Mn2Pb5BiO10 (I4/mmm)

The starting structure is that of Sr5Ni2BiO10 (I4/mmm), with Ni replaced by Mn, and Sr replaced by Pb.

VASP relaxed the atoms and the lattice in PBE+U, with PBE PAW potentials (O, Mn_pv, Pb_d, Bi), a 520 eV cutoff, Gaussian smearing of 0.05 eV, U = 3.9 eV on Mn d and 4×4×4 k-points along the computed cell's own vectors. r2SCAN was run once at that geometry, with no U, from the same starting spins. The spins are collinear and spin–orbit coupling is left out, so no moment has an orbital part. An atom's moment is the part within a sphere round it, so the atoms' moments needn't add up to the cell's. In a test, such moments on V to Ni lay typically 0.2 to 0.4 μB from measured ordered moments. In a test, a search of spin orders like the one below ended with antiparallel spins for three in four known antiferromagnets, and with parallel ones for seven in eight ferromagnets.

Computing times, on virtual CPUs of a shared server
Method | k-points | Work | Runs | Total CPU time
PBE+U (VASP) | 4×4×4 | 1 cell of 18 atoms, relaxed | 4 | 90 min
r2SCAN (VASP) | 4×4×4 | 1 cell of 18 atoms, fixed geometry | 1 | 47 min
A total includes any relaxation, mostly from another method's geometry, and further runs for band edges, spin states, other properties or references, whose cells and meshes can differ.

A machine-learned potential finds that the relaxed structure, once disturbed, distorts and gains about 74 meV per atom or more. In a metal, r2SCAN tends to overstate moments. The PBE+U formation energy is against the pure elements, each relaxed by the same method but with no U on Mn. It includes the fitted corrections of Wang et al. (2021) that the Materials Project uses: −0.687 eV for each O and −1.668 eV for each Mn. In a test on known compounds, such values lay typically 0.05 eV per atom from measured enthalpies, and over 0.18 in one case of ten. It doesn't show whether the crystal is stable against other compounds.

The crystal is tetragonal, I4/mmm (No. 139), with a = 5.486 Å, c = 18.017 Å. These and the sites are of the conventional cell, and the computed one has 18 atoms.

Element | Site | Position | Spin moment in PBE+U (μB) | Spin moment in r2SCAN (μB)
O | 8f | 1/4, 1/4, 1/4 | −0.05 | 0.03
O | 4e | 0, 0, 0.1363 | −0.12 | −0.06
O | 4e | 0, 0, 0.3723 | −0.05 | −0.02
O | 4c | 0, 1/2, 0 | −0.01 | 0.00
Mn | 4e | 0, 0, 0.2483 | 3.70 | 3.40
Pb | 2a | 0, 0, 0 | −0.02 | −0.01
Pb | 8g | 0, 1/2, 0.1477 | 0.00 | 0.01
Bi | 2b | 0, 0, 1/2 | 0.01 | 0.01

Property | Method and value
Net spin moment of the 18-atom cell | PBE+U gives 7.06 μB, r2SCAN gives 6.99 μB
Formation energy | PBE+U gives −1.493 eV/atom
Volume | PBE+U gives 15.06 Å³ per atom

In PBE+U the state given has parallel spins, and no gap or one of under 0.1 eV. Its spins started with sizes of 5 μB on Mn. The crystal was first relaxed from a start with parallel spins, and one other pattern of signs was then tried at that geometry. The first state is the one given. The other had antiparallel spins that cancel, and lay 259 meV per atom of Mn above it. An order that wasn't tried may lie lower. The relaxation kept the symmetry of the atoms and their starting spins. Any distortions of under 0.02 Å were then averaged out.